Relaxed structures from a DFT study of interstitial Ag in MgO (Fm-3m)

They can include metastable forms and reference structures, such as a clean host or a free molecule. Learned potentials proposed many of the starting structures, and made any amorphous part.

A periodic cell (AgMg39O39, charge +1), relaxed in r2SCAN:
79
Lattice="-6.306 4.204 6.306 -6.306 -6.306 4.204 6.306 4.204 6.306" pbc="T T T"
Mg -1.955 -0.167 1.916
O -2.105 -2.145 2.077
O 0.025 -0.021 2.067
Ag -3.104 1.128 3.562
Mg -4.227 -4.227 4.187
O -4.237 -2.201 4.201
Mg -2.076 -2.195 4.201
Mg 0.081 -0.042 4.193
O 0.113 2.116 4.192
Mg 2.126 2.087 4.189
O -1.842 -0.284 4.282
Mg -4.569 -0.35 4.383
Mg -1.68 2.505 4.504
Mg -6.285 -4.222 6.267
O -4.206 -4.223 6.292
Mg -4.189 -2.173 6.33
O -6.295 -2.093 6.282
O -2.122 -2.14 6.31
Mg -6.387 0.016 6.327
O -4.236 -0.022 6.288
Mg -2.089 -0.027 6.279
O 0.026 0.011 6.306
O -6.367 2.094 6.316
Mg -4.25 2.124 6.28
O -2.086 2.123 6.327
O 2.114 2.086 6.294
Mg 0.085 2.074 6.375
O 2.015 4.128 8.334
O -4.189 -2.095 8.39
Mg -2.118 -2.093 8.385
O -8.395 -2.006 8.393
Mg -6.202 -2.005 8.362
Mg -8.43 0.01 8.383
O -6.305 0.007 8.382
Mg -4.192 0.016 8.372
O -2.124 0.008 8.368
Mg -0.024 -0.006 8.385
Mg -6.281 2.074 8.398
O -4.204 2.1 8.366
Mg -2.117 2.098 8.381
O -0.012 2.09 8.412
Mg 2.1 2.065 8.396
Mg -4.211 4.2 8.382
O -2.119 4.203 8.395
Mg -0.046 4.19 8.383
Mg -2.116 -0.022 10.448
O -10.509 -2.076 10.506
O -6.334 -2.127 10.459
Mg -4.21 -2.124 10.475
O -2.112 -2.127 10.464
O -8.418 -0.007 10.493
Mg -6.337 -0.017 10.456
O -4.222 -0.022 10.45
O -0.011 -0.028 10.472
O -6.253 2.035 10.491
Mg -0.104 2.001 10.486
Mg -4.201 2.106 10.453
O -2.136 2.087 10.465
O -4.195 4.189 10.484
Mg -2.141 4.182 10.484
O -0.114 4.172 10.504
O -2.134 6.294 10.491
Mg -0.116 6.332 10.494
Mg -8.443 -2.027 10.568
O 1.786 6.564 10.601
Mg -4.389 0.137 12.409
O -2.014 0.069 12.458
Mg -8.428 -0.007 12.604
O -6.359 -0.014 12.568
Mg -6.346 2.126 12.594
O -4.218 2.114 12.575
Mg -2.116 2.107 12.573
Mg -4.205 4.191 12.593
O -2.131 4.189 12.589
Mg -2.127 6.268 12.571
O -6.377 2.15 14.682
Mg -4.252 2.175 14.691
O -4.218 4.208 14.694
Mg -6.29 2.092 16.754

A periodic cell (AgMg39O39, charge +3), relaxed in r2SCAN:
79
Lattice="-6.306 4.204 6.306 -6.306 -6.306 4.204 6.306 4.204 6.306" pbc="T T T"
Mg -2.002 -0.102 2.04
O -2.101 -2.125 2.091
O 0.038 -0.009 2.078
Mg -4.208 -4.257 4.192
O -4.23 -2.276 4.194
Mg -2.076 -2.232 4.197
Mg -4.742 -0.519 4.173
O -1.798 -0.284 4.191
Mg 0.151 -0.02 4.192
Ag -3.154 1.049 4.186
O 0.192 2.126 4.189
Mg 2.165 2.107 4.189
Mg -1.569 2.612 4.213
O -4.172 0.04 6.054
O -2.111 2.087 6.099
Mg -6.211 -4.249 6.283
O -4.175 -4.229 6.287
Mg -4.164 -2.188 6.294
O -6.307 -2.104 6.289
O -2.101 -2.122 6.292
Mg -1.994 -0.086 6.336
Mg -6.404 0.042 6.299
O 0.036 0.02 6.302
O -6.347 2.107 6.297
Mg 0.093 2.092 6.324
O 2.124 2.137 6.325
Mg -4.307 2.2 6.336
O -8.44 -4.246 6.527
Mg -2.107 -2.096 8.387
O -4.155 -2.035 8.359
O -8.38 -1.934 8.387
Mg -6.135 -1.936 8.374
Mg -8.406 0.048 8.389
O -6.243 0.044 8.362
Mg -4.169 0.043 8.415
O -2.109 0.027 8.362
Mg -0.001 0 8.393
Mg 2.124 2.027 8.384
Mg -6.293 2.103 8.405
O -4.181 2.09 8.363
Mg -2.118 2.103 8.404
O -0.014 2.115 8.414
Mg -4.19 4.202 8.387
O -2.127 4.168 8.358
Mg -0.096 4.213 8.361
O 2.11 4.215 8.588
O -10.514 -2.085 10.489
O -6.294 -2.117 10.474
Mg -4.192 -2.104 10.473
O -2.13 -2.091 10.523
Mg -0.018 -2.106 10.48
Mg -8.431 -2.032 10.505
O -8.388 -0.019 10.491
Mg -6.306 -0.003 10.493
O -4.198 -0.029 10.523
Mg -2.14 -0.044 10.465
O -0.065 -0.047 10.524
Mg -0.174 1.933 10.51
O -2.152 2.034 10.524
O -6.261 2.069 10.495
Mg -4.2 2.095 10.498
O -4.168 4.19 10.493
Mg -2.167 4.198 10.493
O -0.194 4.181 10.494
O -2.139 6.32 10.495
Mg -0.152 6.324 10.489
O 1.796 6.586 10.493
Mg -4.312 0.084 12.55
Mg -8.415 -0.009 12.591
O -6.343 -0.022 12.584
Mg -6.307 2.1 12.595
O -4.207 2.119 12.594
Mg -2.144 2.183 12.593
Mg -4.197 4.21 12.601
O -2.132 4.227 12.6
Mg -2.12 6.307 12.601
O -6.351 2.132 14.696
Mg -4.23 2.227 14.69
O -4.226 4.217 14.702

A periodic cell (AgMg39O39, charge -1), relaxed in r2SCAN:
79
Lattice="-6.306 4.204 6.306 -6.306 -6.306 4.204 6.306 4.204 6.306" pbc="T T T"
Mg -1.833 -0.254 1.852
O -2.079 -2.183 2.087
O 0.093 -0.036 2.071
Ag -3.161 1.048 3.166
Mg -4.205 -4.21 4.205
O -4.24 -2.185 4.244
Mg -2.094 -2.133 4.221
Mg 0.048 -0.007 4.218
O 0.093 2.136 4.229
Mg 2.123 2.089 4.209
O -4.479 2.372 4.447
Mg -4.482 -0.264 4.454
O -1.829 -0.256 4.455
Mg -1.829 2.36 4.452
Mg -6.264 -4.201 6.286
O -4.203 -4.206 6.327
O -6.245 -2.042 6.314
Mg -2.092 0.005 6.337
O 2.137 2.039 6.255
Mg -4.212 2.122 6.324
Mg 2.094 4.181 6.279
O -2.138 -2.152 6.362
Mg -4.191 -2.144 6.363
Mg -6.359 0.016 6.351
O -4.23 -0.014 6.38
O 0.055 0.032 6.359
O -6.37 2.088 6.365
O -2.068 2.143 6.379
Mg 0.074 2.111 6.378
O 1.839 3.943 8.159
Mg -6.255 -2.054 8.389
O -4.19 -2.107 8.426
Mg -2.103 -2.105 8.401
O -8.384 -2.022 8.417
Mg -8.415 -0.001 8.406
O -6.306 -0.002 8.405
Mg -4.197 0 8.404
O -2.124 0 8.405
Mg -0.004 -0.001 8.404
O -0.057 2.043 8.439
Mg -6.257 2.053 8.422
O -4.191 2.106 8.384
Mg -2.104 2.103 8.408
Mg 2.089 2.06 8.411
Mg -4.182 4.214 8.397
O -2.105 4.225 8.407
Mg -0.043 4.184 8.4
O -6.369 -2.092 10.446
O -2.071 -2.145 10.432
O -4.226 0.009 10.43
Mg -4.19 2.139 10.449
O -2.138 2.146 10.448
Mg -8.423 -2.044 10.547
O -8.421 0.019 10.512
Mg -6.354 -0.018 10.46
Mg -2.091 -0.01 10.47
O 0.052 -0.034 10.452
O -6.24 2.035 10.496
Mg -0.078 2.023 10.517
O -4.2 4.204 10.483
Mg -2.124 4.194 10.496
O -0.095 4.173 10.542
O -2.107 6.282 10.506
Mg -0.049 6.324 10.511
O -10.477 -2.04 10.556
O -1.842 0.24 12.357
Mg -4.476 0.255 12.358
Mg -8.43 0.005 12.621
O -6.4 0.025 12.574
Mg -2.095 2.125 12.588
Mg -6.381 2.176 12.598
O -4.237 2.181 12.567
Mg -4.205 4.207 12.605
O -2.117 4.182 12.605
Mg -2.116 6.248 12.572
Mg -4.218 2.147 14.705
O -6.367 2.161 14.678
O -4.185 4.204 14.711
Mg -6.235 2.09 16.739

A periodic cell (AgMg39O39, atomic moments summing to 0.8 μB), relaxed in r2SCAN:
79
Lattice="-6.306 4.204 6.306 -6.306 -6.306 4.204 6.306 4.204 6.306" pbc="T T T"
Mg -1.831 -0.259 1.845
O -2.082 -2.171 2.089
O 0.08 -0.03 2.078
Ag -3.159 1.049 3.159
Mg -4.206 -4.21 4.204
O -4.231 -2.173 4.234
Mg -2.092 -2.132 4.222
Mg 0.044 -0.009 4.218
O 0.081 2.129 4.223
Mg 2.121 2.089 4.208
O -1.882 -0.205 4.408
O -4.426 2.317 4.401
Mg -4.484 -0.266 4.461
Mg -1.825 2.364 4.458
Mg -6.265 -4.199 6.286
O -4.202 -4.209 6.32
O -6.259 -2.058 6.307
O -2.127 -2.135 6.347
Mg -2.092 0.001 6.339
O 0.038 0.023 6.343
O -6.355 2.096 6.349
Mg -4.215 2.122 6.328
O 2.125 2.056 6.272
Mg 2.091 4.181 6.277
Mg -4.19 -2.15 6.362
Mg -6.362 0.013 6.353
O -4.226 -0.012 6.37
O -2.077 2.134 6.368
Mg 0.066 2.102 6.371
O 1.885 3.993 8.205
Mg -6.252 -2.053 8.392
O -4.192 -2.107 8.421
Mg -2.102 -2.105 8.401
O -8.387 -2.033 8.415
Mg -8.421 -0.001 8.406
O -6.307 -0.002 8.405
Mg -4.192 -0.001 8.405
O -2.115 -0.001 8.405
Mg -0.002 -0.001 8.405
Mg -6.253 2.051 8.419
O -4.192 2.104 8.389
Mg -2.103 2.103 8.409
O -0.04 2.06 8.429
Mg 2.09 2.062 8.408
Mg -4.185 4.214 8.398
O -2.106 4.219 8.408
Mg -0.043 4.185 8.398
O -2.078 -2.136 10.442
O -4.225 0.008 10.44
Mg -4.19 2.146 10.449
O -10.487 -2.059 10.539
O -6.354 -2.099 10.462
O -8.421 0.014 10.511
Mg -6.36 -0.016 10.458
Mg -2.092 -0.005 10.47
O 0.036 -0.025 10.468
Mg -0.07 2.03 10.509
O -6.257 2.054 10.503
O -2.127 2.13 10.464
O -4.201 4.205 10.491
Mg -2.123 4.196 10.496
O -0.083 4.181 10.536
O -2.106 6.288 10.505
Mg -0.045 6.323 10.514
Mg -8.424 -2.045 10.553
O -1.888 0.197 12.404
Mg -4.478 0.258 12.351
Mg -8.428 0.005 12.621
O -6.387 0.019 12.581
Mg -2.093 2.127 12.588
Mg -6.374 2.169 12.607
O -4.23 2.168 12.576
Mg -4.205 4.207 12.607
O -2.115 4.187 12.606
Mg -2.117 6.248 12.565
O -6.347 2.143 14.687
Mg -4.217 2.142 14.709
O -4.194 4.203 14.711
Mg -6.241 2.099 16.746

A periodic cell (AgMg39O39, charge +2, atomic moments summing to 0.9 μB), relaxed in r2SCAN:
79
Lattice="-6.306 4.204 6.306 -6.306 -6.306 4.204 6.306 4.204 6.306" pbc="T T T"
Mg -1.999 -0.098 2.047
O -2.1 -2.129 2.085
O 0.043 -0.008 2.073
Ag -3.158 1.048 4.129
Mg -4.211 -4.247 4.191
O -4.232 -2.262 4.195
Mg -2.062 -2.225 4.196
Mg -4.715 -0.491 4.219
O -1.779 -0.303 4.189
Mg 0.142 -0.036 4.191
O 0.18 2.126 4.191
Mg 2.158 2.106 4.195
Mg -1.594 2.59 4.231
O -4.215 -0.002 6.152
O -2.083 2.115 6.166
Mg -6.234 -4.239 6.28
O -4.182 -4.224 6.29
Mg -4.17 -2.173 6.308
O -6.304 -2.099 6.287
O -2.105 -2.127 6.294
Mg -2.015 -0.072 6.313
Mg -6.388 0.038 6.31
O 0.038 0.018 6.301
O -6.35 2.108 6.3
Mg 0.078 2.09 6.33
O 2.119 2.124 6.32
Mg -4.293 2.183 6.309
O 4.181 4.207 6.321
O -8.394 -4.202 6.436
O -4.159 -2.054 8.379
Mg -2.107 -2.086 8.392
Mg -6.145 -1.951 8.381
O -8.379 -1.944 8.389
Mg -8.407 0.041 8.391
O -6.259 0.034 8.374
Mg -4.172 0.036 8.385
O -2.115 0.025 8.367
Mg -0.014 0.001 8.39
Mg 2.116 2.045 8.387
Mg -6.286 2.099 8.405
O -4.183 2.095 8.359
Mg -2.117 2.101 8.377
O -0.015 2.109 8.414
Mg -4.191 4.2 8.385
O -2.12 4.18 8.368
Mg -0.074 4.211 8.366
O 2.077 4.185 8.524
O -10.513 -2.078 10.493
O -6.294 -2.115 10.474
Mg -4.193 -2.105 10.501
Mg -0.015 -2.104 10.476
Mg -8.426 -2.041 10.514
O -8.392 -0.019 10.493
Mg -6.297 -0.005 10.492
O -4.193 -0.029 10.517
Mg -2.136 -0.04 10.492
O -0.051 -0.038 10.514
Mg -0.164 1.946 10.499
O -6.242 2.046 10.495
O -2.148 2.048 10.508
Mg -4.199 2.087 10.49
O -4.17 4.19 10.492
Mg -2.161 4.193 10.49
O -0.182 4.179 10.495
O -2.139 6.318 10.496
Mg -0.144 6.34 10.489
O 1.778 6.608 10.492
Mg -8.416 -0.009 12.593
O -6.347 -0.018 12.582
Mg -4.309 0.087 12.553
Mg -6.311 2.105 12.595
O -4.204 2.126 12.59
Mg -2.134 2.16 12.588
Mg -4.196 4.209 12.601
O -2.126 4.218 12.599
Mg -2.119 6.303 12.6
O -6.371 2.155 14.696
Mg -4.244 2.223 14.69
O -4.223 4.222 14.7

A periodic cell (AgMg39O39, charge +1), relaxed in r2SCAN:
79
Lattice="-6.306 4.204 6.306 -6.306 -6.306 4.204 6.306 4.204 6.306" pbc="T T T"
O -2.105 -2.104 2.104
Mg -2.108 -0.017 2.093
O -0.041 -0.007 2.107
Mg -2.271 1.978 4.096
Mg -4.345 -4.094 4.189
O -4.242 -2.083 4.203
Mg -2.115 -2.079 4.206
Mg -4.26 -0.012 4.214
O -2.132 -0.033 4.196
Mg -0.029 -0.025 4.201
O 0.057 2.036 4.159
O -4.277 2.09 4.182
Mg 2.116 2.098 4.188
Ag -1.044 3.138 5.856
Mg -6.332 -4.218 6.304
O -4.22 -4.214 6.274
O -6.332 -2.119 6.287
Mg -4.22 -2.112 6.287
O -2.127 -2.11 6.307
O -4.299 -0.065 6.305
Mg -2.166 -0.096 6.313
O 0.005 -0.125 6.318
Mg -6.342 -0.002 6.277
O -2.447 1.809 6.347
O -6.356 2.092 6.297
Mg -4.348 2.064 6.31
O 2.222 2.074 6.315
O 4.207 4.205 6.307
Mg 6.242 4.199 6.314
Mg 0.427 1.67 6.547
Mg -6.189 -1.977 8.283
O -8.505 -2.051 8.385
O -4.183 -2.109 8.386
Mg -2.116 -2.109 8.411
Mg -8.418 0.021 8.392
O -6.327 0.029 8.389
Mg -4.205 0.024 8.406
O -2.114 -0.026 8.419
Mg -6.34 2.103 8.41
O -4.265 2.121 8.42
Mg -2.161 2.081 8.385
O 0.011 2.075 8.409
O -2.161 4.237 8.396
Mg 0.012 4.239 8.376
O 2.123 4.2 8.426
Mg -0.055 -0.081 8.467
Mg 2.166 2.132 8.466
Mg -4.304 4.193 8.47
O -10.67 -2.074 10.51
Mg -4.109 -2.064 10.507
Mg -2.117 0.023 10.51
O -0.051 0.018 10.517
O -8.462 0.114 10.506
Mg -6.29 0.106 10.499
O -4.157 0.064 10.5
O -6.32 2.121 10.51
Mg -4.205 2.105 10.5
O -2.11 2.119 10.491
Mg -0.046 2.127 10.492
O -4.215 4.197 10.531
Mg -2.114 4.202 10.488
O -0.038 4.205 10.476
O -2.117 6.302 10.503
Mg -0.036 6.302 10.495
O -6.009 -1.793 10.555
Mg -8.856 -1.701 10.703
O -6.339 0.029 12.616
Mg -4.242 -0.008 12.576
O -2.122 -0.009 12.611
Mg -6.317 2.075 12.614
O -4.206 2.069 12.607
Mg -2.108 2.077 12.602
Mg -4.091 4.072 12.597
O -2.089 4.178 12.6
Mg -2.083 6.29 12.603
Mg -8.419 0.063 12.657
O -6.34 2.083 14.719
Mg -4.267 2.083 14.697
O -4.247 4.218 14.7

A periodic cell (AgMg39O39, charge +1), relaxed in r2SCAN:
79
Lattice="-6.306 4.204 6.306 -6.306 -6.306 4.204 6.306 4.204 6.306" pbc="T T T"
Mg -1.844 -0.244 1.859
O -2.09 -2.152 2.097
O 0.06 -0.02 2.088
Ag -3.171 1.052 3.196
Mg -4.205 -4.208 4.203
O -4.22 -2.16 4.22
Mg -2.084 -2.143 4.224
Mg 0.058 -0.016 4.22
O 0.068 2.119 4.211
Mg 2.117 2.089 4.206
O -1.907 -0.174 4.36
O -4.403 2.289 4.366
Mg -4.493 -0.276 4.462
Mg -1.818 2.368 4.45
Mg -6.256 -4.197 6.283
O -4.194 -4.209 6.313
O -6.271 -2.07 6.298
O -2.119 -2.122 6.332
Mg -2.09 -0.005 6.339
O 0.023 0.015 6.329
O -6.346 2.104 6.339
Mg -4.222 2.126 6.336
O -2.087 2.12 6.344
O 2.12 2.07 6.287
Mg 2.087 4.178 6.267
Mg -4.187 -2.156 6.359
Mg -6.37 0.016 6.355
O -4.221 -0.005 6.351
Mg 0.065 2.094 6.366
O 1.931 4.039 8.244
O -4.191 -2.104 8.412
Mg -2.102 -2.102 8.405
O -8.393 -2.047 8.406
Mg -6.244 -2.05 8.389
Mg -8.423 0.001 8.405
O -6.305 -0.001 8.405
Mg -4.188 0.001 8.403
O -2.108 0 8.403
Mg -0.003 -0.001 8.404
Mg -6.253 2.053 8.42
O -4.194 2.104 8.395
Mg -2.104 2.101 8.402
O -0.026 2.075 8.421
Mg 2.088 2.059 8.402
Mg -4.191 4.214 8.398
O -2.11 4.211 8.406
Mg -0.049 4.182 8.392
O -10.494 -2.071 10.524
O -6.343 -2.108 10.471
O -2.091 -2.122 10.464
O -8.417 0.006 10.509
Mg -6.359 -0.017 10.458
O -4.216 0 10.455
Mg -2.09 -0.002 10.466
O 0.021 -0.018 10.482
Mg -0.07 2.032 10.5
O -6.266 2.062 10.511
Mg -4.189 2.148 10.452
O -2.122 2.113 10.477
O -4.194 4.205 10.495
Mg -2.118 4.197 10.495
O -0.069 4.191 10.524
O -2.113 6.295 10.505
Mg -0.058 6.329 10.519
Mg -8.425 -2.048 10.555
Mg -4.466 0.248 12.354
O -1.931 0.147 12.451
Mg -8.419 0.002 12.62
O -6.365 0.007 12.59
O -4.216 2.148 12.589
Mg -2.088 2.133 12.585
Mg -6.366 2.161 12.614
Mg -4.206 4.203 12.607
O -2.117 4.195 12.607
Mg -2.118 6.255 12.565
O -6.336 2.133 14.695
Mg -4.221 2.151 14.714
O -4.2 4.205 14.711
Mg -6.25 2.106 16.754

A periodic cell (AgMg80O80, charge +1), relaxed in r2SCAN:
161
Lattice="-4.204 8.408 8.408 -8.408 8.408 -4.204 -4.204 -8.408 8.408" pbc="T T T"
Mg -8.418 6.313 -2.1
O -6.311 6.308 -2.118
O -8.405 8.404 -2.106
O -4.199 2.116 0
Mg -2.1 2.108 -0.005
O -10.503 4.21 0.005
Mg -8.405 4.213 -0.003
O -6.304 4.214 -0.01
Mg -4.204 4.207 -0.01
Mg -10.497 6.305 0.006
O -8.404 6.305 -0.005
Mg -6.31 6.305 -0.014
O -10.504 8.399 0.002
Mg -8.402 8.389 -0.008
O -4.165 0.031 2.109
Mg -2.089 0.005 2.099
Mg -6.176 0.132 2.086
O -10.511 2.136 2.104
O -6.279 2.144 2.105
Mg -4.172 2.137 2.097
O -2.091 2.105 2.096
Mg -8.399 2.157 2.101
Mg -10.505 4.214 2.105
O -8.402 4.216 2.1
Mg -6.303 4.219 2.093
O -4.204 4.219 2.093
O -10.503 6.303 2.109
Mg -8.402 6.303 2.099
O -6.309 6.306 2.09
Mg -10.508 8.366 2.107
O -8.4 8.38 2.101
O -10.538 10.399 2.117
Mg -8.369 10.406 2.114
Mg -10.871 12.248 2.308
O -4.172 -2.099 4.225
O -10.509 0.048 4.232
O -6.315 -0.005 4.189
Mg -4.185 -0.006 4.207
Mg -10.516 2.13 4.212
O -8.404 2.137 4.219
Mg -6.311 2.122 4.204
O -4.215 2.09 4.214
Mg -2.1 2.066 4.19
O -2.168 4.139 4.16
Mg -12.608 4.207 4.201
O -10.502 4.211 4.203
Mg -8.402 4.218 4.202
O -6.313 4.212 4.202
Mg -4.24 4.204 4.189
O -12.606 6.306 4.21
Mg -10.497 6.304 4.209
O -8.403 6.306 4.203
Mg -6.323 6.313 4.195
O -4.247 6.32 4.184
Mg -12.611 8.399 4.212
O -10.509 8.386 4.216
Mg -8.4 8.392 4.217
O -6.313 8.407 4.206
O -8.412 10.471 4.23
O -10.536 12.587 4.211
Mg -6.201 -2.121 4.296
Mg -8.433 0.107 4.292
Mg -10.499 10.434 4.267
Mg -6.303 -4.209 6.318
O -4.196 -4.196 6.318
Mg -8.414 -2.103 6.317
O -6.297 -2.102 6.326
Mg -4.184 -2.111 6.331
Mg -10.516 0.005 6.314
O -8.409 0.01 6.323
Mg -6.322 -0.016 6.319
O -4.221 -0.029 6.31
Mg -4.305 2 6.301
Mg -12.608 2.067 6.271
O -10.508 2.113 6.316
Mg -8.414 2.119 6.327
O -6.333 2.084 6.306
O -12.594 4.195 6.281
Mg -10.466 4.212 6.277
O -8.399 4.209 6.309
Mg -6.343 4.204 6.309
O -4.313 4.176 6.32
Mg -12.59 6.322 6.28
O -10.486 6.307 6.298
Mg -8.402 6.315 6.307
O -6.33 6.315 6.307
Mg -4.308 6.347 6.317
O -12.608 8.43 6.294
Mg -10.503 8.402 6.321
O -8.411 8.41 6.315
Mg -6.324 8.436 6.311
Mg -12.61 10.517 6.307
O -10.509 10.509 6.314
Mg -8.402 10.511 6.313
O -12.618 12.614 6.312
Mg -10.512 12.616 6.305
Mg -12.454 4.041 8.247
O -12.52 6.394 8.303
O -4.203 -6.293 8.408
O -6.305 -4.198 8.409
O -8.41 -2.102 8.397
Mg -6.304 -2.102 8.405
O -10.503 -0.015 8.404
Mg -8.404 -0.004 8.41
O -6.303 0.003 8.404
O -12.595 2.059 8.39
Mg -10.467 2.061 8.42
O -8.395 2.098 8.412
Mg -6.316 2.103 8.413
O -4.205 2.104 8.393
O -10.468 4.197 8.395
Mg -8.394 4.206 8.413
O -6.325 4.204 8.419
Mg -10.471 6.32 8.396
O -8.397 6.314 8.412
Mg -6.32 6.32 8.419
O -4.248 6.307 8.435
Mg -12.597 8.447 8.394
O -10.485 8.435 8.425
Mg -8.388 8.423 8.402
O -6.312 8.419 8.413
Mg -4.218 8.42 8.402
Mg -14.711 10.533 8.404
O -12.606 10.528 8.405
Mg -10.501 10.535 8.399
Mg -4.279 4.218 8.469
Ag -13.605 5.327 9.912
Mg -6.307 -4.207 10.492
Mg -8.444 -2.1 10.469
O -6.313 -2.088 10.481
Mg -10.491 -0.017 10.512
O -8.389 -0.014 10.511
Mg -6.299 0.041 10.476
O -10.448 2.042 10.511
Mg -8.39 2.088 10.515
O -6.299 2.113 10.506
Mg -10.414 4.168 10.523
O -8.382 4.203 10.519
Mg -6.311 4.208 10.525
O -10.377 6.338 10.532
Mg -8.358 6.318 10.518
O -6.305 6.31 10.52
Mg -14.753 8.51 10.52
O -12.582 8.543 10.53
O -12.344 3.92 10.604
O -15.005 6.584 10.613
Mg -12.175 6.743 10.829
Mg -6.473 -1.944 12.442
Mg -8.446 0.045 12.622
O -6.31 0.042 12.594
Mg -10.505 2.1 12.613
O -8.4 2.116 12.615
Mg -12.583 4.173 12.613
O -10.468 4.213 12.64
Mg -8.384 4.199 12.629
Mg -14.75 6.339 12.613
O -12.58 6.341 12.66
O -8.469 0.067 14.715
O -10.522 2.122 14.716
Mg -8.426 2.126 14.718
O -12.616 4.209 14.702

A periodic cell (AgMg80O80, charge +3), relaxed in r2SCAN:
161
Lattice="-4.204 8.408 8.408 -8.408 8.408 -4.204 -4.204 -8.408 8.408" pbc="T T T"
Mg -8.423 6.309 -2.103
O -6.296 6.29 -2.143
O -8.402 8.403 -2.112
O -4.202 2.117 0.003
Mg -2.099 2.114 -0.003
Mg -8.407 4.221 -0.009
O -6.293 4.218 -0.01
Mg -4.198 4.208 0.005
Mg -10.496 6.287 -0.003
O -8.399 6.293 -0.019
Mg -6.308 6.306 0.004
O -10.5 8.368 -0.008
Mg -8.393 8.365 -0.011
Mg -10.484 10.402 -0.018
O -10.487 12.626 0.215
O -4.144 0.045 2.109
Mg -2.078 -0.004 2.095
Mg -6.123 0.194 2.1
O -2.085 2.135 2.132
O -10.52 2.16 2.102
Mg -8.403 2.204 2.099
O -6.264 2.172 2.109
Mg -4.156 2.153 2.112
Mg -10.515 4.219 2.104
O -8.406 4.228 2.099
Mg -6.308 4.234 2.098
O -4.166 4.221 2.136
O -10.512 6.282 2.106
Mg -8.404 6.29 2.101
O -6.299 6.299 2.102
Mg -10.516 8.306 2.106
O -8.398 8.35 2.104
Mg -6.29 8.372 2.103
O -10.521 10.3 2.105
Mg -8.384 10.347 2.105
Mg -11.046 12.062 2.091
O -10.486 12.635 3.972
Mg -6.211 -2.125 4.221
O -4.175 -2.112 4.206
O -10.514 0.046 4.207
O -6.32 -0.01 4.159
Mg -4.177 -0.03 4.204
Mg -8.434 0.108 4.223
Mg -10.525 2.144 4.217
O -8.418 2.142 4.213
Mg -6.333 2.132 4.205
O -10.52 4.216 4.225
Mg -8.422 4.223 4.208
O -6.335 4.214 4.203
Mg -4.3 4.227 4.188
Mg -10.511 6.288 4.214
O -8.42 6.301 4.219
Mg -6.336 6.317 4.197
O -4.235 6.308 4.204
O -10.525 8.36 4.227
Mg -8.406 8.369 4.22
O -6.312 8.404 4.209
Mg -10.499 10.394 4.223
O -8.418 10.464 4.211
O -4.19 2.112 4.251
Mg -6.295 -4.211 6.312
O -4.211 -4.197 6.307
Mg -8.421 -2.111 6.327
O -6.344 -2.12 6.273
Mg -4.202 -2.132 6.311
Mg -6.354 -0.051 6.297
O -4.246 -0.071 6.3
Mg -10.52 0.015 6.313
O -8.425 -0.033 6.277
Mg -4.388 1.908 6.309
Mg -12.603 2.086 6.3
O -10.516 2.107 6.317
Mg -8.433 2.106 6.314
O -6.367 2.057 6.3
O -12.623 4.22 6.348
Mg -10.495 4.201 6.308
O -8.427 4.209 6.316
Mg -6.392 4.199 6.307
O -4.397 4.189 6.306
Mg -12.612 6.302 6.282
Mg -8.412 6.313 6.31
O -6.351 6.322 6.307
Mg -4.352 6.333 6.305
O -12.61 8.389 6.331
Mg -10.511 8.395 6.326
O -8.427 8.411 6.323
Mg -6.333 8.429 6.308
Mg -12.611 10.523 6.288
O -10.512 10.528 6.282
Mg -8.407 10.496 6.315
O -12.583 12.615 6.261
Mg -10.511 12.616 6.332
O -8.429 12.623 6.27
O -10.539 6.303 6.352
Mg -4.228 -8.376 8.404
O -4.213 -6.287 8.419
O -6.308 -4.195 8.411
Mg -4.202 -4.203 8.405
O -8.406 -2.111 8.406
Mg -6.313 -2.106 8.404
O -4.218 -2.116 8.419
O -10.502 -0.019 8.399
Mg -8.411 -0.012 8.412
O -6.308 -0.016 8.406
Mg -4.214 -0.04 8.415
O -12.608 2.055 8.406
Mg -10.486 2.07 8.413
O -8.408 2.083 8.406
Mg -6.335 2.088 8.411
O -4.195 2.099 8.367
Mg -12.507 4.093 8.365
O -10.475 4.205 8.412
Mg -8.391 4.191 8.408
O -6.332 4.194 8.409
Mg -4.305 4.217 8.415
Mg -10.41 6.294 8.403
O -8.382 6.316 8.408
Mg -6.324 6.319 8.409
O -4.239 6.306 8.405
O -10.519 8.411 8.45
Mg -8.379 8.422 8.406
O -6.306 8.427 8.411
O -14.704 8.453 8.402
Mg -12.623 8.523 8.39
Mg -10.5 10.55 8.402
O -12.597 10.557 8.387
O -14.702 12.617 8.394
O -12.636 6.283 8.642
Mg -6.293 -4.195 10.489
Mg -8.419 -2.095 10.505
O -6.285 -2.113 10.547
O -8.396 -0.01 10.513
Mg -6.307 0.014 10.502
O -10.479 2.062 10.51
Mg -8.381 2.082 10.51
O -6.287 2.099 10.494
O -12.322 3.901 10.513
Mg -10.361 4.176 10.513
O -8.363 4.188 10.511
Mg -6.302 4.198 10.507
Ag -13.663 5.255 10.51
O -10.317 6.321 10.512
Mg -8.322 6.311 10.51
O -6.288 6.301 10.502
O -15.004 6.609 10.508
Mg -12.076 6.856 10.524
Mg -14.738 8.571 10.508
O -12.601 8.618 10.508
O -12.636 6.292 12.399
Mg -6.406 -1.992 12.565
Mg -8.429 0.025 12.613
Mg -10.49 2.077 12.613
O -8.402 2.106 12.608
Mg -6.308 2.141 12.597
O -10.479 4.202 12.612
Mg -8.378 4.193 12.62
Mg -12.513 4.094 12.66
Mg -14.819 6.417 12.656
O -8.439 0.04 14.715
O -10.522 2.112 14.712
Mg -8.424 2.138 14.714
